Mo2VSnSe8 (P3m1)

Mo2VSnSe8 was built from W2VSnS8 (P3m1; itself made from SnS2 by substitution) by replacing S by Se, then replacing W by Mo.

How was it computed?
We optimised the atoms and lattice with plane-wave rev-vdW-DF2 in VASP, keeping the symmetry. We then ran r2SCAN+rVV10 (VASP) and TM (VASP) on the result.

Computing times, on virtual CPUs of a shared Intel Xeon server
Method | k-points | One run
rev-vdW-DF2 (VASP) | 10×10×1 | not given
r2SCAN+rVV10 (VASP) | 10×10×1 | not given
TM (VASP) | 10×10×1 | not given
PBEsol+DMFT (w2dynamics) | 12×12×2 | 11 min on 16 CPUs
One run is the wall time to compute the 12-atom cell from scratch, at fixed geometry with those k-points, plus any analysis of its bands, orbitals and charges, which differs between methods. DMFT's k-points and times are for primitive cells, which can have fewer atoms, and one run covers its bands and all the iterations of its loop.

A machine-learned potential finds that this structure, once disturbed, distorts and gains at least 76 meV per atom. TM is Tao and Mo's meta-GGA, which comes from an expansion of the density matrix. The density of states is a broadened average over interpolated bands, and can be 20% or more from the value at the Fermi level itself. The spins were started parallel, and another order may lie lower.

What does the calculation predict?
Property | Method and value
Formation energy (eV/atom) | rev-vdW-DF2 gives −0.396
Spin moment per atom (μB) | rev-vdW-DF2 gives 0.08, r2SCAN+rVV10 gives 0.10, TM gives 0.09
Volume per atom (Å³) | rev-vdW-DF2 gives 21.79
Density of states within 0.4 eV of E_F (states/eV per atom) | rev-vdW-DF2 gives 0.65, r2SCAN+rVV10 gives 0.53, TM gives 0.59

It has no band gap in rev-vdW-DF2, and the states at the Fermi level are mainly Mo d, V d and Se p. The hybrid HSE06 in the program VASP has no result, as it failed a test of convergence. Dynamical mean-field theory (PBEsol+DMFT in w2dynamics; U = 3.2 eV and J = 0.53 eV on Mo d; U = 4.9 eV and J = 0.64 eV on V d; a static U of 3 eV on Se p) describes the paramagnet at 600 K. Such results depend on U and J, and some true Mott insulators stay metals. The paramagnet is a Fermi liquid. It has a mass enhancement of 1.6 and unscreened d moments of up to 0.9 μB.

Where are the atoms?
The crystal is trigonal, P3m1 (No. 156), with a = 3.486 Å, c = 24.851 Å. Its sites are Se 1a (0, 0, 0.3821), 1c (2/3, 1/3, 0.1305), 1b (1/3, 2/3, 0.9914), 1b (1/3, 2/3, 0.2519), 1a (0, 0, 0.8686), 1c (2/3, 1/3, 0.6293), 1b (1/3, 2/3, 0.4992), 1b (1/3, 2/3, 0.7470); V 1c (2/3, 1/3, 0.8080); Sn 1a (0, 0, 0.0608); Mo 1c (2/3, 1/3, 0.3170), 1a (0, 0, 0.5642).